Relaxed structures: Sr2MgWO6

In Sr2MgWO6, every Sr atom was replaced by Zn or Cd. Each began in the structure of Sr2MgWO6, and the atoms and the lattice relaxed within its symmetry.

Sr2MgWO6 (I4/m), relaxed in LDA+U (our DFT code):
{"group": "I4/m", "cell": {"a": 5.482, "c": 7.884}, "sites": [["Mg", "2a", 0, 0, 0], ["O", "4e", 0, 0, 0.2577], ["O", "8h", 0.1997, 0.7157, 0.5], ["Sr", "4d", 0, 0.5, 0.25], ["W", "2b", 0, 0, 0.5]]}

Zn2MgWO6 (I4/m), unstable to distortion according to a learned potential, relaxed in LDA+U (our DFT code):
{"group": "I4/m", "cell": {"a": 5.355, "c": 7.278}, "sites": [["Mg", "2a", 0, 0, 0], ["O", "4e", 0, 0, 0.2511], ["O", "8h", 0.1507, 0.6693, 0.5], ["W", "2b", 0, 0, 0.5], ["Zn", "4d", 0, 0.5, 0.25]]}

Zn2MgWO6 (I4/m), unstable to distortion according to a learned potential, relaxed in r2SCAN (our DFT code):
{"group": "I4/m", "cell": {"a": 5.428, "c": 7.329}, "sites": [["Mg", "2a", 0, 0, 0], ["O", "4e", 0, 0, 0.2516], ["O", "8h", 0.1493, 0.6718, 0.5], ["W", "2b", 0, 0, 0.5], ["Zn", "4d", 0, 0.5, 0.25]]}

Cd2MgWO6 (I4/m), unstable to distortion according to a learned potential, relaxed in LDA+U (our DFT code):
{"group": "I4/m", "cell": {"a": 5.404, "c": 7.574}, "sites": [["Cd", "4d", 0, 0.5, 0.25], ["Mg", "2a", 0, 0, 0], ["O", "4e", 0, 0, 0.2545], ["O", "8h", 0.1635, 0.6816, 0.5], ["W", "2b", 0, 0, 0.5]]}

Cd2MgWO6 (I4/m), unstable to distortion according to a learned potential, relaxed in r2SCAN (our DFT code):
{"group": "I4/m", "cell": {"a": 5.472, "c": 7.667}, "sites": [["Cd", "4d", 0, 0.5, 0.25], ["Mg", "2a", 0, 0, 0], ["O", "4e", 0, 0, 0.2555], ["O", "8h", 0.1648, 0.6858, 0.5], ["W", "2b", 0, 0, 0.5]]}

Cd2MgWO6 (I4/m), held on the lattice of Sr2MgWO6, relaxed in PBE (VASP):
{"group": "I4/m", "cell": {"a": 5.627, "c": 8.052}, "sites": [["Cd", "4d", 0, 0.5, 0.25], ["Mg", "2a", 0, 0, 0], ["O", "4e", 0, 0, 0.2607], ["O", "8h", 0.1626, 0.6884, 0.5], ["W", "2b", 0, 0, 0.5]]}

Cd2MgWO6 (I4/m), held on the lattice of Sr2MgWO6, relaxed in LDA+U (our DFT code):
{"group": "I4/m", "cell": {"a": 5.482, "c": 7.884}, "sites": [["Cd", "4d", 0, 0.5, 0.25], ["Mg", "2a", 0, 0, 0], ["O", "4e", 0, 0, 0.2593], ["O", "8h", 0.1607, 0.6838, 0.5], ["W", "2b", 0, 0, 0.5]]}

Cd2MgWO6 (I4/m), held on the lattice of Sr2MgWO6, relaxed in r2SCAN (our DFT code):
{"group": "I4/m", "cell": {"a": 5.57, "c": 7.97}, "sites": [["Cd", "4d", 0, 0.5, 0.25], ["Mg", "2a", 0, 0, 0], ["O", "4e", 0, 0, 0.2602], ["O", "8h", 0.1616, 0.6885, 0.5], ["W", "2b", 0, 0, 0.5]]}
